Relaxed structures: Ca2CuN2

In Ca2CuN2, every Ca atom was replaced by Sr or Ba. Each began in the structure of Ca2CuN2, and the atoms and the lattice relaxed within its symmetry.

Sr2CuN2 (I4/mmm), relaxed in PBEsol:
{"group": "I4/mmm", "cell": {"a": 3.762, "c": 12.517}, "sites": [["Cu", "2a", 0, 0, 0], ["N", "4e", 0, 0, 0.1428], ["Sr", "4e", 0, 0, 0.3481]]}

Ba2CuN2 (I4/mmm), held on the lattice of Ca2CuN2, relaxed in r2SCAN:
{"group": "I4/mmm", "cell": {"a": 3.531, "c": 12.284}, "sites": [["Ba", "4e", 0, 0, 0.3483], ["Cu", "2a", 0, 0, 0], ["N", "4e", 0, 0, 0.1397]]}

Ba2CuN2 (I4/mmm), held on the lattice of Ca2CuN2, relaxed in PBEsol:
{"group": "I4/mmm", "cell": {"a": 3.502, "c": 12.207}, "sites": [["Ba", "4e", 0, 0, 0.3485], ["Cu", "2a", 0, 0, 0], ["N", "4e", 0, 0, 0.1407]]}
